Relaxed structures: PbAl2ZrO6

Films of PbAl2ZrO6 with (11-20) faces were cut to different thicknesses. Each has the bulk's composition, and bare surfaces. Indices refer to the conventional cell of the ordered crystal (P-3m1). The in-plane lattice was held at the bulk's, and all atoms relaxed.

PbAl2ZrO6 (P-3m1), relaxed in HSE06:
{"group": "P-3m1", "cell": {"a": 3.463, "c": 11.726}, "sites": [["Al", "2d", "1/3", "2/3", 0.227], ["O", "2c", 0, 0, 0.195], ["O", "2d", "1/3", "2/3", 0.0664], ["O", "2d", "1/3", "2/3", 0.3712], ["Pb", "1b", 0, 0, 0.5], ["Zr", "1a", 0, 0, 0]]}

The (11-20) surface of PbAl2ZrO6 (P-3m1), 3.4 Å film, relaxed in HSE06:
20
Lattice="11.725 0 0 0 5.9977 0 0 0 14.7231" pbc="T T F"
O 10.972 1.235 6.254
O 0.753 4.762 6.254
O 7.379 1.105 6.629
Pb 5.863 2.999 6.59
O 4.346 4.893 6.629
Al 9.073 1.396 6.796
O 2.189 2.888 6.802
O 9.536 3.11 6.802
Al 2.652 4.602 6.796
Zr 0 2.999 7.039
Zr 0 0 7.684
O 9.536 0.111 7.921
Al 2.652 1.603 7.927
Al 9.073 4.394 7.927
O 2.189 5.887 7.921
Pb 5.863 0 8.133
O 4.346 1.894 8.095
O 7.379 4.104 8.095
O 0.753 1.763 8.469
O 10.972 4.234 8.469

The (11-20) surface of PbAl2ZrO6 (P-3m1), 3.4 Å film, relaxed in PBEsol:
20
Lattice="11.7971 0 0 0 5.9691 0 0 0 14.7231" pbc="T T F"
O 11.04 1.226 6.245
O 0.757 4.743 6.245
O 7.439 1.093 6.571
O 4.358 4.876 6.571
Pb 5.899 2.985 6.668
Al 9.138 1.397 6.781
O 2.195 2.851 6.779
O 9.602 3.118 6.779
Al 2.659 4.573 6.781
Zr 0 2.985 7.039
Zr 0 0 7.684
O 9.602 0.134 7.944
Al 2.659 1.588 7.942
Al 9.138 4.381 7.942
O 2.195 5.835 7.944
Pb 5.899 0 8.056
O 4.358 1.891 8.152
O 7.439 4.078 8.152
O 0.757 1.759 8.478
O 11.04 4.211 8.478

The (11-20) surface of PbAl2ZrO6 (P-3m1), 3.4 Å film, relaxed in r2SCAN:
20
Lattice="11.7928 0 0 0 5.9895 0 0 0 14.7231" pbc="T T F"
O 11.027 1.224 6.253
O 0.766 4.766 6.253
O 7.422 1.097 6.64
Pb 5.896 2.995 6.581
O 4.371 4.892 6.64
Al 9.12 1.393 6.802
O 2.207 2.88 6.788
O 9.586 3.109 6.788
Al 2.672 4.596 6.802
Zr 0 2.995 7.028
Zr 0 0 7.695
O 9.586 0.114 7.935
Al 2.672 1.602 7.921
Al 9.12 4.388 7.921
O 2.207 5.875 7.935
Pb 5.896 0 8.142
O 4.371 1.897 8.083
O 7.422 4.092 8.083
O 0.766 1.771 8.47
O 11.027 4.218 8.47

The (11-20) surface of PbAl2ZrO6 (P-3m1), 3.4 Å film, relaxed in r2SCAN+rVV10:
20
Lattice="11.7977 0 0 0 5.9648 0 0 0 14.7231" pbc="T T F"
O 11.029 1.211 6.255
O 0.769 4.754 6.255
O 7.424 1.087 6.645
Pb 5.899 2.982 6.577
O 4.374 4.878 6.645
Al 9.123 1.388 6.804
O 2.208 2.861 6.773
O 9.59 3.104 6.773
Al 2.675 4.576 6.804
Zr 0 2.982 7.018
Zr 0 0 7.705
Al 2.675 1.594 7.919
Al 9.123 4.371 7.919
O 9.59 0.122 7.95
O 2.208 5.843 7.95
Pb 5.899 0 8.146
O 4.374 1.896 8.079
O 7.424 4.069 8.079
O 0.769 1.771 8.468
O 11.029 4.194 8.468

The (11-20) surface of PbAl2ZrO6 (P-3m1), 5.2 Å film, relaxed in HSE06:
30
Lattice="11.725 0 0 0 5.9977 0 0 0 16.4462" pbc="T T F"
O 10.886 1.087 6.332
O 0.839 4.91 6.332
Pb 5.863 2.999 6.389
O 7.469 1.091 6.453
O 4.256 4.907 6.453
Zr 0 2.999 6.621
Al 9.129 1.303 6.728
Al 2.596 4.695 6.728
O 2.237 2.9 6.794
O 9.488 3.098 6.794
Zr 0 0 8.223
Pb 5.863 0 8.223
O 9.432 0.036 8.223
O 0.587 1.926 8.223
Al 2.782 1.924 8.223
O 4.556 2.118 8.223
O 7.169 3.88 8.223
Al 8.943 4.074 8.223
O 11.138 4.071 8.223
O 2.293 5.962 8.223
Al 9.129 1.303 9.719
O 2.237 2.9 9.653
O 9.488 3.098 9.653
Al 2.596 4.695 9.719
Zr 0 2.999 9.826
O 7.469 1.091 9.994
O 4.256 4.907 9.994
O 10.886 1.087 10.114
Pb 5.863 2.999 10.058
O 0.839 4.91 10.114

The (11-20) surface of PbAl2ZrO6 (P-3m1), 5.2 Å film, relaxed in PBEsol:
30
Lattice="11.7971 0 0 0 5.9691 0 0 0 16.4462" pbc="T T F"
O 10.954 1.07 6.357
Pb 5.899 2.985 6.406
O 0.844 4.899 6.357
O 7.501 1.076 6.463
O 4.296 4.893 6.463
Zr 0 2.985 6.626
Al 9.175 1.294 6.738
Al 2.622 4.675 6.738
O 2.255 2.877 6.774
O 9.542 3.092 6.774
Zr 0 0 8.223
Pb 5.899 0 8.223
O 9.48 0.024 8.223
O 0.621 1.925 8.223
Al 2.798 1.905 8.223
O 4.584 2.114 8.223
O 7.213 3.855 8.223
O 11.176 4.044 8.223
Al 8.999 4.064 8.223
O 2.317 5.945 8.223
Al 9.175 1.294 9.708
O 2.255 2.877 9.672
O 9.542 3.092 9.672
Al 2.622 4.675 9.708
Zr 0 2.985 9.82
O 7.501 1.076 9.984
Pb 5.899 2.985 10.041
O 4.296 4.893 9.984
O 10.954 1.07 10.089
O 0.844 4.899 10.089

The (11-20) surface of PbAl2ZrO6 (P-3m1), 5.2 Å film, relaxed in r2SCAN:
30
Lattice="11.7928 0 0 0 5.9895 0 0 0 16.4462" pbc="T T F"
O 10.94 1.078 6.337
O 0.853 4.912 6.337
Pb 5.896 2.995 6.392
O 7.511 1.08 6.458
O 4.282 4.909 6.458
Zr 0 2.995 6.614
Al 9.175 1.297 6.731
Al 2.618 4.693 6.731
O 2.26 2.895 6.792
O 9.532 3.094 6.792
Zr 0 0 8.223
Pb 5.896 0 8.223
O 9.474 0.031 8.223
O 0.6 1.927 8.223
Al 2.806 1.916 8.223
O 4.584 2.124 8.223
O 7.209 3.865 8.223
Al 8.987 4.074 8.223
O 11.193 4.062 8.223
O 2.318 5.959 8.223
Al 9.175 1.297 9.715
O 2.26 2.895 9.654
O 9.532 3.094 9.654
Al 2.618 4.693 9.715
Zr 0 2.995 9.832
O 7.511 1.08 9.988
O 4.282 4.909 9.988
O 10.94 1.078 10.109
Pb 5.896 2.995 10.055
O 0.853 4.912 10.109

The (11-20) surface of PbAl2ZrO6 (P-3m1), 5.2 Å film, relaxed in r2SCAN+rVV10:
30
Lattice="11.7977 0 0 0 5.9648 0 0 0 16.4462" pbc="T T F"
O 10.943 1.068 6.344
O 0.855 4.897 6.344
Pb 5.899 2.982 6.395
O 7.511 1.069 6.464
O 4.286 4.896 6.464
Zr 0 2.982 6.615
Al 9.176 1.288 6.734
Al 2.622 4.677 6.734
O 2.264 2.881 6.79
O 9.534 3.084 6.79
Zr 0 0 8.223
Pb 5.899 0 8.223
O 9.474 0.029 8.223
O 0.606 1.923 8.223
Al 2.81 1.905 8.223
O 4.588 2.122 8.223
O 7.21 3.843 8.223
O 11.192 4.042 8.223
Al 8.987 4.06 8.223
O 2.323 5.936 8.223
Al 9.176 1.288 9.713
O 2.264 2.881 9.656
O 9.534 3.084 9.656
Al 2.622 4.677 9.713
Zr 0 2.982 9.832
O 7.511 1.069 9.983
O 4.286 4.896 9.983
O 10.943 1.068 10.102
Pb 5.899 2.982 10.051
O 0.855 4.897 10.102

The (11-20) surface of PbAl2ZrO6 (P-3m1), 6.9 Å film, relaxed in HSE06:
40
Lattice="11.725 0 0 0 5.9977 0 0 0 18.1693" pbc="T T F"
O 7.454 1.03 6.374
O 10.89 1.05 6.406
Pb 5.863 2.999 6.364
O 0.835 4.948 6.406
O 4.271 4.967 6.374
Al 9.075 1.253 6.803
Zr 0 2.999 6.774
O 2.221 3.005 6.805
O 9.504 2.993 6.805
Al 2.65 4.745 6.803
Pb 5.863 0 7.927
Zr 0 0 7.968
O 4.477 2.079 8.027
O 7.248 3.918 8.027
Al 2.744 1.983 8.196
Al 8.981 4.015 8.196
O 9.331 0.074 8.286
O 0.761 1.914 8.275
O 10.964 4.084 8.275
O 2.394 5.923 8.286
O 10.964 1.085 9.894
O 2.394 2.925 9.883
O 9.331 3.073 9.883
O 0.761 4.912 9.894
Al 8.981 1.016 9.973
Al 2.744 4.982 9.973
O 7.248 0.92 10.142
O 4.477 5.078 10.142
Zr 0 2.999 10.201
Pb 5.863 2.999 10.242
Zr 0 0 11.396
O 2.221 0.006 11.364
Al 2.65 1.746 11.367
Al 9.075 4.252 11.367
O 9.504 5.991 11.364
Pb 5.863 0 11.806
O 0.835 1.949 11.763
O 4.271 1.968 11.796
O 7.454 4.029 11.796
O 10.89 4.049 11.763

The (11-20) surface of PbAl2ZrO6 (P-3m1), 6.9 Å film, relaxed in PBEsol:
40
Lattice="11.7971 0 0 0 5.9691 0 0 0 18.1693" pbc="T T F"
O 7.49 1.029 6.379
O 10.954 1.049 6.414
Pb 5.899 2.985 6.396
O 0.843 4.92 6.414
O 4.307 4.94 6.379
Al 9.123 1.258 6.807
Zr 0 2.985 6.784
O 2.239 2.964 6.788
O 9.558 3.005 6.788
Al 2.675 4.711 6.807
Zr 0 0 7.972
Pb 5.899 0 7.951
O 4.514 2.081 8.069
O 7.283 3.888 8.069
Al 2.766 1.951 8.197
Al 9.031 4.018 8.197
O 9.387 0.058 8.283
O 0.772 1.91 8.291
O 11.025 4.059 8.291
O 2.41 5.911 8.283
O 11.025 1.074 9.879
O 2.41 2.926 9.886
O 9.387 3.043 9.886
O 0.772 4.895 9.879
Al 9.031 1.033 9.972
Al 2.766 4.936 9.972
O 7.283 0.904 10.1
O 4.514 5.065 10.1
Zr 0 2.985 10.197
Pb 5.899 2.985 10.218
Zr 0 0 11.386
O 9.558 0.021 11.381
Al 2.675 1.726 11.363
Al 9.123 4.243 11.363
O 2.239 5.949 11.381
Pb 5.899 0 11.773
O 0.843 1.936 11.755
O 4.307 1.955 11.79
O 7.49 4.014 11.79
O 10.954 4.033 11.755

The (11-20) surface of PbAl2ZrO6 (P-3m1), 6.9 Å film, relaxed in r2SCAN:
40
Lattice="11.7928 0 0 0 5.9895 0 0 0 18.1693" pbc="T T F"
O 7.497 1.024 6.379
O 10.939 1.042 6.405
Pb 5.896 2.995 6.369
O 0.853 4.947 6.405
O 4.296 4.965 6.379
Al 9.12 1.251 6.806
Zr 0 2.995 6.767
O 2.244 2.997 6.803
O 9.549 2.993 6.803
Al 2.672 4.739 6.806
Pb 5.896 0 7.94
Zr 0 0 7.968
O 4.506 2.086 8.038
O 7.287 3.904 8.038
Al 2.768 1.972 8.195
Al 9.025 4.017 8.195
O 9.373 0.068 8.29
O 0.77 1.913 8.276
O 11.022 4.076 8.276
O 2.419 5.922 8.29
O 11.022 1.081 9.893
O 2.419 2.927 9.879
O 9.373 3.062 9.879
O 0.77 4.908 9.893
Al 9.025 1.022 9.974
Al 2.768 4.967 9.974
O 7.287 0.909 10.132
O 4.506 5.08 10.132
Zr 0 2.995 10.202
Pb 5.896 2.995 10.229
Zr 0 0 11.403
O 2.244 0.002 11.366
Al 2.672 1.744 11.363
Al 9.12 4.245 11.363
O 9.549 5.988 11.366
Pb 5.896 0 11.801
O 0.853 1.952 11.765
O 4.296 1.971 11.791
O 7.497 4.019 11.791
O 10.939 4.037 11.765

The (11-20) surface of PbAl2ZrO6 (P-3m1), 6.9 Å film, relaxed in r2SCAN+rVV10:
40
Lattice="11.7977 0 0 0 5.9648 0 0 0 18.1693" pbc="T T F"
O 7.498 1.017 6.39
O 10.941 1.036 6.415
Pb 5.899 2.982 6.374
O 0.857 4.929 6.415
O 4.299 4.948 6.39
Al 9.123 1.247 6.811
Zr 0 2.982 6.766
O 2.247 2.974 6.797
O 9.551 2.991 6.797
Al 2.675 4.717 6.811
Zr 0 0 7.982
Pb 5.899 0 7.956
O 4.511 2.085 8.046
O 7.286 3.88 8.046
Al 2.773 1.957 8.194
Al 9.025 4.008 8.194
O 9.374 0.061 8.295
O 0.772 1.912 8.282
O 11.026 4.053 8.282
O 2.424 5.904 8.295
O 11.026 1.071 9.887
O 2.424 2.922 9.874
O 9.374 3.043 9.874
O 0.772 4.894 9.887
Al 9.025 1.026 9.975
Al 2.773 4.939 9.975
O 7.286 0.898 10.124
O 4.511 5.067 10.124
Zr 0 2.982 10.187
Pb 5.899 2.982 10.213
Zr 0 0 11.403
O 9.551 0.009 11.372
Al 2.675 1.735 11.359
Al 9.123 4.23 11.359
O 2.247 5.956 11.372
Pb 5.899 0 11.795
O 0.857 1.947 11.754
O 4.299 1.965 11.779
O 7.498 4 11.779
O 10.941 4.018 11.754
